Triclinic YTaBr5Cl3 from first principles

YTaBr5Cl3 was modelled from YTaCl8 (P2; itself made from HfCl4 by substitution) by replacing 62.5% of the Cl by Br in an ordered pattern.

Method
Structure relaxed by PBE+D3(BJ) in the program VASP. Also run on that structure: the hybrid HSE06@PBE (GPAW).

Computing times, on virtual CPUs of a shared server
Method | k-points | One run
PBE+D3(BJ) (VASP) | 4×3×4 | not given
r2SCAN+rVV10 (VASP) | 4×3×4 | not given
HSE06@PBE (GPAW) | 2×2×2 | 79 s on 2 CPUs
One run is the wall time to compute the 10-atom cell from scratch, at fixed geometry with those k-points, plus any analysis of its bands, orbitals and charges, which differs between methods.

The formation energy's elemental references include the Br2 molecule.

Structure
The crystal is triclinic (P1). Its primitive cell in JSON:
{"lattice_angstrom": [[6.462, -0.0094, 0.2555], [-0.0106, 7.6699, -0.0192], [-1.846, -0.0128, 6.221]], "species": ["Br", "Br", "Br", "Br", "Br", "Cl", "Cl", "Cl", "Y", "Ta"], "fractional": [[0.256, 0.6249, 0.2632], [0.739, 0.6324, 0.7344], [0.7232, 0.1206, 0.7938], [0.282, 0.1121, 0.2081], [0.2059, 0.4019, 0.7331], [0.7962, 0.8533, 0.2747], [0.2017, 0.8572, 0.7181], [0.7921, 0.4161, 0.2799], [0.5058, 0.3221, 0.4955], [0.9981, 0.6593, 0.499]]}

Stability
At 0 K, the machine-learned potential PET-OMat-S+D3(BJ) finds no imaginary vibration in a supercell of 80 atoms. Its PBE+D3(BJ) energy of mixing from YTaCl8 and YTaBr8 in the P2 structure is +3 meV/atom.

Properties
Method | Band gap (eV) | Formation energy (eV/atom) | Volume per atom (Å³)
PBE+D3(BJ) | 1.36 | −1.590 | 31.19
HSE06@PBE | 2.71 | n/a | n/a

In PBE+D3(BJ) the gap is indirect; the valence edge is mainly Br p; the conduction edge is mainly Ta d.